Computed properties of AuLiGa (F-43m)

AuLiGa was modelled from AuZnGa (F-43m; itself made from AuGa2 by substitution) by replacing Zn by Li.

PBEsol: plane-wave DFT (our DFT code), gave the structure
MACE-MPA-0: machine-learned potential, relaxed for itself

Computing times, on virtual CPUs of a shared Intel Xeon (Granite Rapids) server
Method | k-points | One run
PBEsol (our DFT code) | 10×10×10 | 11 s on 1 CPU
MACE-MPA-0 | n/a | under 1 s on 1 CPU
One run is the wall time to compute the 3-atom cell from scratch, at fixed geometry with those k-points, plus any analysis of its bands, orbitals and charges, which differs between methods.

The density of states is a broadened average over interpolated bands, and can be 20% or more from the value at the Fermi level itself. The Fermi velocity is from interpolated bands, which at times puts it 10 to 20% too low.

The crystal is cubic (F-43m). Its primitive cell in extended XYZ format, in Å:
3
Lattice="0 3.0047 3.0047 3.0047 0 3.0047 3.0047 3.0047 0" pbc="T T T"
Li 1.502 1.502 1.502
Ga 4.507 4.507 4.507
Au 0 0 0

Property | PBEsol | MACE-MPA-0
Formation energy (eV/atom) | −0.329 | −0.370
Volume per atom (Å³) | 18.09 | 19.36
Bulk modulus (GPa) | 64 | 47
Density of states at E_F (states/eV per atom) | 0.43 | n/a
Shear modulus (GPa) | 4 | 5
Debye temperature from elasticity (K) | 94 | 99
Highest phonon at Γ (cm⁻¹) | 333 | 289
Mean Fermi velocity (10⁵ m/s) | 8.8 | n/a

It has no band gap in PBEsol.

At 0 K, PBEsol finds no imaginary vibration at the zone centre, though local-orbital LDA in the program SIESTA finds almost no stiffness against one strain.